Fe3CoNi2 (P4/mmm)

The starting structure is that of NiFe (P4/mmm), with 1/3 of the Ni replaced by Co in one ordered arrangement.

Structure relaxed by PBEsol in the program VASP. Relaxed separately: the machine-learned potential MACE-MPA-0.

Computing times, on virtual CPUs of a shared server
Method | k-points | One run
PBEsol (VASP) | 15×15×4 | 3.5 min on 4 CPUs
MACE-MPA-0 | n/a | under 1 s on 1 CPU
One run is the wall time to compute the 6-atom cell from scratch, at fixed geometry with those k-points, plus any analysis of its bands, orbitals and charges, which differs between methods.

The density of states is a broadened average over interpolated bands, and can be 20% or more from the value at the Fermi level itself. Bulk Fe3CoNi2 was computed with parallel spins. At its relaxed geometry under PBEsol, one antiparallel start ends about 65 meV per magnetic atom higher, and no other order was tried. The k-mesh alone can make changes of about 3% in the density of states, so its trend here is hardly resolved.

data_Fe3CoNi2
_symmetry_space_group_name_H-M 'P4/mmm'
_symmetry_Int_Tables_number 123
_cell_length_a 2.476
_cell_length_b 2.476
_cell_length_c 10.545
_cell_angle_alpha 90
_cell_angle_beta 90
_cell_angle_gamma 90
loop_
_atom_site_label
_atom_site_fract_x
_atom_site_fract_y
_atom_site_fract_z
Fe1 0 0 0.1661
Fe2 0 0 0.5
Co1 0.5 0.5 0
Ni1 0.5 0.5 0.3331

Formation energy (eV/atom): PBEsol gives −0.010, MACE-MPA-0 gives −0.011
Bulk modulus (GPa): MACE-MPA-0 gives 160
Density of states within 0.4 eV of E_F (states/eV per atom): PBEsol gives 1.01

At 0 K, PBEsol finds no imaginary vibration at the zone centre.